Relaxed structures: TaRhCo2

In TaRhCo2, every Co atom was replaced by Al, Ru or W. Each began in the structure of TaRhCo2, and the atoms and the lattice relaxed within its symmetry.

TaRhCo2 (P4/mmm), relaxed in LDA (VASP):
{"group": "P4/mmm", "cell": {"a": 3.682, "c": 3.613}, "sites": [["Co", "2e", 0, 0.5, 0.5], ["Rh", "1c", 0.5, 0.5, 0], ["Ta", "1a", 0, 0, 0]]}

TaRhCo2 (P4/mmm), relaxed in RPBE (SIESTA):
{"group": "P4/mmm", "cell": {"a": 3.772, "c": 3.727}, "sites": [["Co", "2e", 0, 0.5, 0.5], ["Rh", "1c", 0.5, 0.5, 0], ["Ta", "1a", 0, 0, 0]]}

TaRhAl2 (P4/mmm), relaxed in LDA (VASP):
{"group": "P4/mmm", "cell": {"a": 3.941, "c": 3.785}, "sites": [["Al", "2e", 0, 0.5, 0.5], ["Rh", "1c", 0.5, 0.5, 0], ["Ta", "1a", 0, 0, 0]]}

TaRhAl2 (P4/mmm), relaxed in RPBE (SIESTA):
{"group": "P4/mmm", "cell": {"a": 4.016, "c": 3.872}, "sites": [["Al", "2e", 0, 0.5, 0.5], ["Rh", "1c", 0.5, 0.5, 0], ["Ta", "1a", 0, 0, 0]]}

TaRhRu2 (P4/mmm), relaxed in LDA (VASP):
{"group": "P4/mmm", "cell": {"a": 3.819, "c": 3.855}, "sites": [["Rh", "1c", 0.5, 0.5, 0], ["Ru", "2e", 0, 0.5, 0.5], ["Ta", "1a", 0, 0, 0]]}

TaRhRu2 (P4/mmm), relaxed in RPBE (SIESTA):
{"group": "P4/mmm", "cell": {"a": 3.905, "c": 3.943}, "sites": [["Rh", "1c", 0.5, 0.5, 0], ["Ru", "2e", 0, 0.5, 0.5], ["Ta", "1a", 0, 0, 0]]}

TaRhW2 (P4/mmm), unstable to distortion according to a learned potential, relaxed in LDA (VASP):
{"group": "P4/mmm", "cell": {"a": 3.777, "c": 4.344}, "sites": [["Rh", "1c", 0.5, 0.5, 0], ["Ta", "1a", 0, 0, 0], ["W", "2e", 0, 0.5, 0.5]]}

TaRhW2 (P4/mmm), unstable to distortion according to a learned potential, relaxed in r2SCAN (our DFT code):
{"group": "P4/mmm", "cell": {"a": 3.78, "c": 4.476}, "sites": [["Rh", "1c", 0.5, 0.5, 0], ["Ta", "1a", 0, 0, 0], ["W", "2e", 0, 0.5, 0.5]]}

TaRhW2 (P4/mmm), unstable to distortion according to a learned potential, relaxed in RPBE (SIESTA):
{"group": "P4/mmm", "cell": {"a": 3.834, "c": 4.491}, "sites": [["Rh", "1c", 0.5, 0.5, 0], ["Ta", "1a", 0, 0, 0], ["W", "2e", 0, 0.5, 0.5]]}

TaRhAl2 (P4/mmm), held on the lattice of TaRhCo2, relaxed in PBEsol (our DFT code):
{"group": "P4/mmm", "cell": {"a": 3.704, "c": 3.648}, "sites": [["Al", "2e", 0, 0.5, 0.5], ["Rh", "1c", 0.5, 0.5, 0], ["Ta", "1a", 0, 0, 0]]}

TaRhAl2 (P4/mmm), held on the lattice of TaRhCo2, relaxed in LDA (VASP):
{"group": "P4/mmm", "cell": {"a": 3.682, "c": 3.612}, "sites": [["Al", "2e", 0, 0.5, 0.5], ["Rh", "1c", 0.5, 0.5, 0], ["Ta", "1a", 0, 0, 0]]}

TaRhAl2 (P4/mmm), held on the lattice of TaRhCo2, relaxed in r2SCAN (our DFT code):
{"group": "P4/mmm", "cell": {"a": 3.714, "c": 3.67}, "sites": [["Al", "2e", 0, 0.5, 0.5], ["Rh", "1c", 0.5, 0.5, 0], ["Ta", "1a", 0, 0, 0]]}

TaRhAl2 (P4/mmm), held on the lattice of TaRhCo2, relaxed in RPBE (SIESTA):
{"group": "P4/mmm", "cell": {"a": 3.772, "c": 3.727}, "sites": [["Al", "2e", 0, 0.5, 0.5], ["Rh", "1c", 0.5, 0.5, 0], ["Ta", "1a", 0, 0, 0]]}
